Relaxed structures: CdMgS2

Films of CdMgS2 with (11-20) faces were cut to different thicknesses. Each has the bulk's composition, and bare surfaces. The in-plane lattice was held at the bulk's, and all atoms relaxed.

The (11-20) surface of CdMgS2 (P3m1), 4.1 Å film, relaxed in PBEsol (VASP):
8
Lattice="6.5781 0 0 0 7.0603 0 0 0 15.0381" pbc="T T F"
S 2.308 5.806 6.282
S 5.684 1.252 6.407
Cd 3.395 0.774 7.147
Mg 0.125 6.289 7.104
Mg 0.125 2.759 7.934
Cd 3.395 4.304 7.891
S 5.684 4.782 8.631
S 2.308 2.276 8.757

The (11-20) surface of CdMgS2 (P3m1), 6.1 Å film, relaxed in PBEsol (VASP):
12
Lattice="6.5781 0 0 0 7.0603 0 0 0 17.0761" pbc="T T F"
S 2.397 5.723 6.325
S 5.789 1.316 6.438
Cd 3.445 0.805 6.844
Mg 0.13 6.223 6.83
S 2.331 2.307 8.538
Mg 6.418 2.398 8.538
Cd 3.118 4.732 8.538
S 5.722 4.791 8.538
Cd 3.445 0.805 10.232
Mg 0.13 6.223 10.246
S 5.789 1.316 10.639
S 2.397 5.723 10.751

The (11-20) surface of CdMgS2 (P3m1), 8.2 Å film, relaxed in PBEsol (VASP):
16
Lattice="6.5781 0 0 0 7.0603 0 0 0 19.1142" pbc="T T F"
S 2.406 5.763 6.264
S 5.793 1.277 6.432
Cd 3.469 0.789 6.967
Mg 0.188 6.241 6.964
Mg 6.457 2.404 8.449
Cd 3.193 4.692 8.37
S 2.349 2.315 8.602
S 5.745 4.761 8.59
S 5.745 1.231 10.525
S 2.349 5.845 10.512
Cd 3.193 1.162 10.744
Mg 6.457 5.934 10.665
Cd 3.469 4.319 12.147
Mg 0.188 2.711 12.151
S 5.793 4.807 12.683
S 2.406 2.233 12.85
